ZrTaSiGe (Pm)

ZrTaSiGe was derived from ZrTiSiGe (Pm; itself made from TiSi by substitution) by replacing Ti by Ta.

PBEsol: plane-wave DFT (VASP), gave the structure
PET-MAD-S 1.6: machine-learned potential, relaxed for itself

Computing times, on virtual CPUs of a shared server
Method | k-points | One run
PBEsol (VASP) | 7×10×6 | 2.8 min on 4 CPUs
SCAN (VASP) | 7×10×6 | 2.9 min on 8 CPUs
PET-MAD-S 1.6 | n/a | under 1 s on 1 CPU
One run is the wall time to compute the 8-atom cell from scratch, at fixed geometry with those k-points, plus any analysis of its bands, orbitals and charges, which differs between methods.

The density of states is a broadened average over interpolated bands, and can be 20% or more from the value at the Fermi level itself.

The crystal is monoclinic (Pm). Its primitive cell in POSCAR format:
ZrTaSiGe
1.0
5.1837 0 0.0567
0 3.8212 0
0.0753 0 6.7202
Si Ta Ge Zr
2 2 2 2
Direct
0.342 0 0.1989
0.8537 0.5 0.7927
0.0683 0 0.5786
0.3294 0.5 0.9288
0.5496 0 0.7072
0.0556 0.5 0.2995
0.5652 0.5 0.4246
0.8301 0 0.0696

Property | Method and value
Formation energy (eV/atom) | PBEsol gives −0.602, PET-MAD-S 1.6 gives −0.592
Volume per atom (Å³) | PBEsol gives 16.64, PET-MAD-S 1.6 gives 16.82
Bulk modulus (GPa) | PET-MAD-S 1.6 gives 154
Density of states at E_F (states/eV per atom) | PBEsol gives 0.48

It has no band gap in PBEsol, and the states at the Fermi level are mainly Ta d and Zr d.

At 0 K, PET-MAD-S 1.6 finds no imaginary vibration in a supercell of 64 atoms.